Relaxed structures: Zn2GeSiSb3As

In Zn2GeSiSb3As, every As atom was replaced by P or Bi. Each began in the structure of Zn2GeSiSb3As, and the atoms and the lattice relaxed within its symmetry.

Zn2GeSiSb3As (P1), relaxed in HSE06 (our DFT code):
8
Lattice="-3.024 3.005 5.9098 2.966 -3.0119 5.8839 3.0214 3.0093 -5.9133" pbc="T T T"
Sb 1.512 1.462 -1.512
Ge 3.063 2.934 0.025
Sb 1.459 4.459 1.489
Zn 3.063 0.082 2.873
Si -0.09 2.926 2.894
Sb 1.463 1.524 4.394
Zn 2.887 -2.926 5.956
As 1.49 -1.46 7.389

Zn2GeSiSb3As (P1), relaxed in BEEF-vdW (VASP):
8
Lattice="-3.0724 3.0527 6.0156 3.0164 -3.0614 5.9915 3.0686 3.0575 -6.02" pbc="T T T"
Sb 1.525 1.476 -1.544
Ge 3.111 2.98 0.023
Sb 1.477 4.542 1.52
Zn 3.117 0.083 2.93
Si -0.091 2.972 2.944
Sb 1.498 1.556 4.468
Zn 2.935 -2.975 6.066
As 1.525 -1.494 7.529

Zn2GeSiSb3As (P1), relaxed in r2SCANh (our DFT code):
8
Lattice="-3.0081 2.9903 5.8937 2.9556 -2.9973 5.8705 3.0053 2.9945 -5.8972" pbc="T T T"
Sb 1.493 1.458 -1.506
Ge 3.051 2.917 0.027
Sb 1.455 4.449 1.484
Zn 3.051 0.082 2.866
Si -0.09 2.91 2.886
Sb 1.469 1.516 4.384
Zn 2.877 -2.912 5.943
As 1.486 -1.464 7.371

Zn2GeSiSb3As (P1), relaxed in LDA (SIESTA):
8
Lattice="-2.9747 2.9602 5.8665 2.9325 -2.9684 5.849 2.9708 2.9645 -5.8706" pbc="T T T"
Sb 1.444 1.442 -1.502
Ge 3.019 2.887 0.023
Sb 1.44 4.432 1.482
Zn 3.023 0.08 2.852
Si -0.086 2.88 2.878
Sb 1.49 1.506 4.365
Zn 2.856 -2.886 5.929
As 1.481 -1.48 7.345

Zn2GeSiSb3P (P1), relaxed in PBEsol (our DFT code):
8
Lattice="-2.9807 2.9538 5.8267 2.8917 -2.9653 5.7872 2.9756 2.9601 -5.8325" pbc="T T T"
Sb 1.435 1.42 -1.497
Ge 3.033 2.839 0.029
Zn 5.729 0.127 0.084
Sb 1.427 4.4 1.464
Zn 3.061 0.132 2.772
Si -0.134 2.83 2.827
Sb 1.465 1.486 4.322
P 1.443 -1.439 7.273

Zn2GeSiSb3P (P1), relaxed in r2SCAN (our DFT code):
8
Lattice="-2.9927 2.9681 5.8472 2.9109 -2.9798 5.8115 2.9883 2.9755 -5.8531" pbc="T T T"
Sb 1.458 1.434 -1.5
Ge 3.053 2.854 0.035
Zn 5.765 0.127 0.08
Sb 1.435 4.411 1.468
Zn 3.074 0.13 2.79
Si -0.135 2.845 2.835
Sb 1.461 1.496 4.34
P 1.455 -1.439 7.303

Zn2GeSiSb3P (P1), relaxed in r2SCANh (our DFT code):
8
Lattice="-2.9894 2.9651 5.8327 2.9069 -2.9761 5.7964 2.9853 2.972 -5.8383" pbc="T T T"
Sb 1.465 1.433 -1.495
Ge 3.049 2.854 0.036
Zn 5.76 0.126 0.077
Sb 1.434 4.399 1.464
Zn 3.067 0.128 2.785
Si -0.134 2.843 2.828
Sb 1.452 1.494 4.33
P 1.451 -1.43 7.283

Zn2GeSiSb3P (P1), relaxed in LDA (SIESTA):
8
Lattice="-2.9527 2.9352 5.8015 2.8829 -2.9499 5.7734 2.9463 2.9436 -5.8091" pbc="T T T"
Sb 1.408 1.413 -1.491
Ge 3.011 2.821 0.028
Zn 5.693 0.122 0.101
Sb 1.419 4.384 1.461
Zn 3.047 0.128 2.762
Si -0.13 2.81 2.818
Sb 1.475 1.481 4.308
P 1.447 -1.442 7.253

Zn2GeSiBiSb3 (P1), relaxed in PBEsol (our DFT code):
8
Lattice="-3.0532 3.0435 6.0546 3.0779 -3.0413 6.0658 3.0555 3.0436 -6.0535" pbc="T T T"
Sb 1.545 1.532 -1.544
Sb 1.508 4.579 1.539
Bi 4.636 1.452 1.551
Si 0.015 3.077 3.035
Zn 2.988 -0.033 3.097
Sb 1.527 1.586 4.535
Zn -2.974 3.008 5.987
Ge 0.01 0.026 6.062

Zn2GeSiBiSb3 (P1), relaxed in r2SCAN (our DFT code):
8
Lattice="-3.0693 3.0604 6.0804 3.0917 -3.0574 6.0901 3.0715 3.0597 -6.0789" pbc="T T T"
Sb 1.561 1.536 -1.549
Sb 1.516 4.596 1.545
Bi 4.657 1.474 1.556
Si 0.018 3.094 3.049
Zn 3.007 -0.033 3.107
Sb 1.527 1.59 4.553
Zn -2.994 3.025 6.016
Ge 0.005 0.028 6.085

Zn2GeSiBiSb3 (P1), relaxed in BEEF-vdW (VASP):
8
Lattice="-3.1308 3.1203 6.1925 3.16 -3.1178 6.2059 3.1341 3.1213 -6.1913" pbc="T T T"
Sb 1.607 1.569 -1.588
Bi 4.766 1.506 1.595
Sb 1.54 4.672 1.579
Si 0.017 3.155 3.106
Zn 3.052 -0.035 3.173
Sb 1.548 1.639 4.639
Zn -3.035 3.083 6.118
Ge 0.013 0.026 6.201

Zn2GeSiBiSb3 (P1), relaxed in LDA (SIESTA):
8
Lattice="-3.0287 3.0212 6.0314 3.0537 -3.0181 6.0425 3.0316 3.021 -6.0299" pbc="T T T"
Sb 1.518 1.515 -1.537
Bi 4.599 1.433 1.545
Sb 1.496 4.561 1.536
Si 0.018 3.054 3.026
Zn 2.974 -0.03 3.08
Sb 1.531 1.57 4.515
Ge 0.006 0.027 6.037
Zn -2.958 2.987 5.969

Zn2GeSiSb3P (P1), held on the lattice of Zn2GeSiSb3As, relaxed in HSE06 (our DFT code):
8
Lattice="-3.0245 3.005 5.9102 2.9649 -3.0127 5.8839 3.0216 3.0097 -5.9141" pbc="T T T"
Sb 1.505 1.45 -1.513
Ge 3.097 2.892 0.045
Zn 5.852 0.126 0.085
Sb 1.459 4.442 1.491
Zn 3.123 0.13 2.838
Si -0.129 2.881 2.865
Sb 1.465 1.518 4.391
P 1.492 -1.43 7.39

Zn2GeSiSb3P (P1), held on the lattice of Zn2GeSiSb3As, relaxed in PBEsol (our DFT code):
8
Lattice="-2.9996 2.98 5.888 2.9453 -2.9879 5.8644 2.9952 2.9835 -5.8921" pbc="T T T"
Sb 1.457 1.436 -1.508
Ge 3.073 2.862 0.042
Zn 5.802 0.126 0.098
Sb 1.449 4.435 1.487
Zn 3.106 0.132 2.82
Si -0.13 2.852 2.858
Sb 1.489 1.506 4.376
P 1.485 -1.447 7.365

Zn2GeSiSb3P (P1), held on the lattice of Zn2GeSiSb3As, relaxed in r2SCAN (our DFT code):
8
Lattice="-3.0122 2.994 5.9089 2.9605 -3.0023 5.8868 3.0088 2.9989 -5.9131" pbc="T T T"
Sb 1.479 1.447 -1.512
Ge 3.09 2.878 0.046
Zn 5.833 0.126 0.092
Sb 1.456 4.446 1.491
Zn 3.117 0.13 2.837
Si -0.13 2.867 2.866
Sb 1.483 1.514 4.393
P 1.493 -1.446 7.393

Zn2GeSiSb3P (P1), held on the lattice of Zn2GeSiSb3As, relaxed in LDA (SIESTA):
8
Lattice="-2.9749 2.9604 5.866 2.9327 -2.9688 5.8487 2.9702 2.9642 -5.8703" pbc="T T T"
Sb 1.431 1.427 -1.503
Ge 3.052 2.843 0.04
Zn 5.766 0.123 0.11
Sb 1.441 4.42 1.485
Zn 3.091 0.129 2.808
Si -0.126 2.832 2.851
Sb 1.499 1.5 4.363
P 1.484 -1.451 7.345
